Relaxed structures: In5N3P2

One point defect at a time was put into In5N3P2: N vacancy (site 1 of 3); P vacancy (site 1 of 2). The perfect cell has 30 atoms. Its lattice was held, and the atoms relaxed.

A neutral N vacancy (site 1 of 3) in In5N3P2 (R3m), 30-atom cell, relaxed in r2SCAN:
29
Lattice="-5.6507 -3.2624 0 5.6507 -3.2624 0 1.8836 1.0875 15.6754" pbc="T T T"
In 1.883 -3.263 0.196
In 0 0 0.196
N -0.016 -4.341 0.757
N -1.884 -1.106 0.757
N 1.899 -1.079 0.757
In -0.018 -4.34 2.927
In -1.884 -1.108 2.927
In 1.901 -1.077 2.927
N 1.875 -5.432 3.557
N 0.009 -2.17 3.557
N 3.767 -2.185 3.557
In 1.878 -5.434 5.716
In 0.006 -2.172 5.716
In 3.767 -2.181 5.716
P -1.884 -3.262 6.856
P 1.884 -3.263 6.873
P 0 0 6.873
In -1.886 -3.264 9.37
In 1.886 -3.264 9.386
In 5.65 -3.259 9.386
P -0.004 -4.34 10.526
P -1.877 -1.096 10.526
P 1.881 -1.089 10.526
In -0.001 -4.464 13.079
In 3.668 -4.294 13.079
In 1.986 -1.029 13.078
N 1.883 -5.437 13.691
N 3.767 -2.176 13.691
In 0 -2.175 15.661

A neutral N vacancy (site 1 of 3) in In5N3P2 (R3m), 30-atom cell, relaxed in PBEsol (doubtful: it relaxed to a cell whose proportions differ from the given one's by over 8%):
29
Lattice="-5.6194 -3.2443 0 5.6194 -3.2443 0 1.8731 1.0814 15.6626" pbc="T T T"
In 1.872 -3.245 0.186
In -0.001 0 0.186
N -0.017 -4.317 0.754
N -1.874 -1.1 0.754
N 1.889 -1.073 0.754
In -0.017 -4.316 2.918
In -1.873 -1.101 2.918
In 1.89 -1.072 2.918
N 1.864 -5.402 3.55
N 0.009 -2.158 3.549
N 3.746 -2.173 3.55
In 1.868 -5.404 5.696
In 0.006 -2.16 5.696
In 3.746 -2.169 5.696
P -1.873 -3.244 6.858
P 1.873 -3.244 6.874
P 0 0 6.874
In -1.873 -3.244 9.36
In 1.874 -3.245 9.375
In 0 0.001 9.375
P -0.003 -4.318 10.53
P -1.868 -1.088 10.53
P 1.873 -1.082 10.53
In -0.001 -4.402 13.089
In 3.68 -4.288 13.089
In 1.943 -1.041 13.088
N 1.873 -5.407 13.673
N 3.746 -2.164 13.673
In -0.001 -2.163 15.66

A neutral P vacancy (site 1 of 2) in In5N3P2 (R3m), 30-atom cell, relaxed in r2SCAN:
29
Lattice="-5.6507 -3.2624 0 5.6507 -3.2624 0 1.8836 1.0875 15.6754" pbc="T T T"
In 1.869 -3.271 0.165
In -1.885 -3.244 0.165
In 0.016 -0.01 0.165
N -0.006 -4.354 0.761
N 3.767 -4.342 0.764
N 1.89 -1.091 0.764
In -0.002 -4.351 2.945
In 3.767 -4.348 2.951
In 1.885 -1.088 2.951
N -3.765 -2.176 3.567
N 0 -2.172 3.567
N 3.765 -2.176 3.571
In 1.857 -5.423 5.739
In 0 -2.205 5.739
In 3.793 -2.16 5.742
P -1.9 -3.252 6.888
P 1.899 -3.254 6.888
P 0.001 -0.019 6.888
In -1.582 -3.437 9.407
In 1.582 -3.436 9.407
In 5.65 -2.914 9.407
P -1.884 -1.088 10.409
P 1.883 -1.088 10.409
In -1.884 -1.087 12.998
In 1.884 -1.088 12.998
In 0 -4.35 13.218
N 1.883 -5.437 13.626
N 0 -2.176 13.626
N 3.769 -2.174 13.626

A neutral P vacancy (site 1 of 2) in In5N3P2 (R3m), 30-atom cell, relaxed in PBEsol (doubtful: it relaxed to a cell whose proportions differ from the given one's by over 8%):
29
Lattice="-5.6194 -3.2443 0 5.6194 -3.2443 0 1.8731 1.0814 15.6626" pbc="T T T"
In 1.862 -3.251 0.156
In -1.874 -3.229 0.156
In 0.013 -0.009 0.156
N -0.005 -4.329 0.757
N 3.746 -4.32 0.763
N 1.879 -1.084 0.763
In -0.001 -4.327 2.935
In 3.746 -4.324 2.945
In 1.874 -1.082 2.945
N -3.745 -2.164 3.566
N 0 -2.161 3.566
N 3.745 -2.164 3.569
In 1.839 -5.387 5.728
In 0 -2.203 5.728
In 3.78 -2.143 5.731
P -1.897 -3.231 6.902
P 1.896 -3.231 6.903
P 0 -0.027 6.902
In -1.558 -3.427 9.418
In 1.557 -3.427 9.42
In 5.619 -2.88 9.418
P -1.873 -1.082 10.403
P 1.873 -1.081 10.403
In -1.873 -1.081 12.982
In 1.874 -1.081 12.982
In 0.001 -4.325 13.176
N -3.746 -2.163 13.609
N 0 -2.163 13.609
N 3.747 -2.162 13.609
